Computed properties of Sn2Cd2S3Te (P4mm)

Sn2Cd2S3Te was built from Pb2Cd2S3Te (P4mm; itself made from PbS by substitution) by replacing Pb by Sn.

VASP relaxed the cell in r2SCAN, with PBE PAW potentials (S, Cd, Sn_d, Te), a 450 eV cutoff, Gaussian smearing of 0.1 eV. A copy was also relaxed with PBEsol (VASP) and the machine-learned potential MACE-MPA-0.

Computing times, on virtual CPUs of a shared Intel Xeon server
Method | k-points | One run
r2SCAN (VASP) | 9×9×4 | not given
r2SCAN (GPAW) | 9×9×4 | 2.4 min on 8 CPUs
PBEsol (VASP) | 9×9×4 | not given
SCAN (VASP) | 9×9×4 | not given
HLE17 (VASP) | 9×9×4 | not given
HSE06 (VASP) | 8×8×4 | not given
MACE-MPA-0 | n/a | under 1 s on 1 CPU
One run is the wall time to compute the 8-atom cell from scratch, at fixed geometry with those k-points, plus any analysis of its bands, orbitals and charges, which differs between methods. HSE06 (VASP) takes its exact exchange from every second k-point along each axis.

A machine-learned potential finds that this structure, once disturbed, distorts and gains at least 65 meV per atom. The formation energy's elemental references include the S8 molecule. The density of states is a broadened average over interpolated bands, and can be 20% or more from the value at the Fermi level itself.

The crystal is tetragonal (P4mm). Its primitive cell in fractional coordinates:
a, b, c = 4.2, 4.2, 11.51 Å; α, β, γ = 90°, 90°, 90°
S 0.5 0.5 0.5335
S 0 0 0.7614
S 0.5 0.5 0.9843
Cd 0 0 0.9838
Cd 0.5 0.5 0.7559
Te 0 0 0.2354
Sn 0.5 0.5 0.2153
Sn 0 0 0.5304

Property | r2SCAN | PBEsol | MACE-MPA-0
Formation energy (eV/atom) | −0.429 | −0.361 | −0.363
Volume per atom (Å³) | 25.37 | 24.20 | 25.90
Density of states at E_F (states/eV per atom) | 0.06 | 0.11 | n/a

It has no band gap in r2SCAN. It has none in HSE06 either.

At 0 K, MACE-MPA-0 finds it unstable, with imaginary vibration at the zone centre (down to 105i cm⁻¹).